Y3Ru2Au (P4/mmm)

Y3Ru2Au was modelled from Y3Ru2Ni (P4/mmm) by replacing Ni by Au.

How was it computed?
r2SCAN: meta-GGA DFT (our DFT code), gave the structure
PBEsol: plane-wave DFT (our DFT code), relaxed for itself

Computing times, on virtual CPUs of a shared AMD EPYC server
Method | k-points | One run
r2SCAN (our DFT code) | 10×10×4 | 48 s on 1 CPU
PBEsol (our DFT code) | 10×10×4 | 29 s on 1 CPU
rMGGAC (VASP) | 10×10×4 | not given
r2SCAN+rVV10 (our DFT code) | 10×10×4 | 32 s on 1 CPU
HSE06 (our DFT code) | 8×8×3 | 37 s on 4 CPUs
PBEsol+DMFT (w2dynamics) | 12×12×4 | not given
One run is the wall time to compute the 6-atom cell from scratch, at fixed geometry with those k-points, plus any analysis of its bands, orbitals and charges, which differs between methods. DMFT's k-points and times are for primitive cells, which can have fewer atoms, and one run covers its bands and all the iterations of its loop.

The plasma energy is the unscreened one, from the bands' slopes on the Fermi surface, which was sampled on a fine grid of its own, and not on the k-mesh. It is not the plasmon's energy, which is shifted by transitions between bands. Among metals that have been measured, Drude fits to optical data mostly come within 10% of such values for simple and noble metals. They are up to about 40% lower for transition metals and their compounds, and lower still for strongly correlated ones. The mean over directions is a root mean square, and can be far from the value in any one direction: here the values in the basal plane and along c differ by a factor of up to 1.6. Spin-orbit coupling can matter with Au: in tests on metals with 5d elements, it lowered the plasma energy by 5% typically and 17% at most. The resistivity is only the part that phonons cause in a perfect, ordered crystal, by the Boltzmann equation with harmonic phonons and no thermal expansion. In tests, half of 74 compounds measured 1.1 to 2 times r2SCAN's value, or 1.2 to 2.1 times PBEsol's, in part from their defects. A quarter measured more, carbides often several times as much, and a few about a third less than was computed. Spin-orbit coupling is left out, and can matter with Au: in tests with Ta, W, Re, Ir and Pt, leaving it out put the resistivity 4 to 36% low. The mean over directions is the inverse of the mean conductivity, and is near a polycrystal's value.

Where are the atoms?
The crystal is tetragonal (P4/mmm). Its primitive cell in POSCAR format:
Y3Ru2Au
1.0
3.4294 0 0
0 3.4294 0
0 0 10.5625
Au Y Ru
1 3 2
Direct
0.5 0.5 0.5
0 0 0
0 0 0.3164
0 0 0.6836
0.5 0.5 0.165
0.5 0.5 0.835

What does the calculation predict?
Property | Method and value
Formation energy (eV/atom) | r2SCAN gives −0.576, PBEsol gives −0.496
Volume per atom (Å³) | r2SCAN gives 20.70, PBEsol gives 20.05
Resistivity from phonons at 300 K (mean over directions), in μΩ cm | r2SCAN gives 10.37, PBEsol gives 11.00
Drude plasma energy (mean over directions), in eV | r2SCAN gives 4.74, PBEsol gives 4.45

It has no band gap in r2SCAN. It has none in HSE06 either. Dynamical mean-field theory (PBEsol+DMFT in w2dynamics; U = 4.7 eV and J = 0.62 eV on Ru d) describes the paramagnet at 600 K. Such results depend on U and J. The paramagnet is a Fermi liquid. It has a mass enhancement of 1.1 and no large unscreened d moment.

What is known of its stability?
At 0 K, r2SCAN finds no imaginary vibration in a supercell of 192 atoms.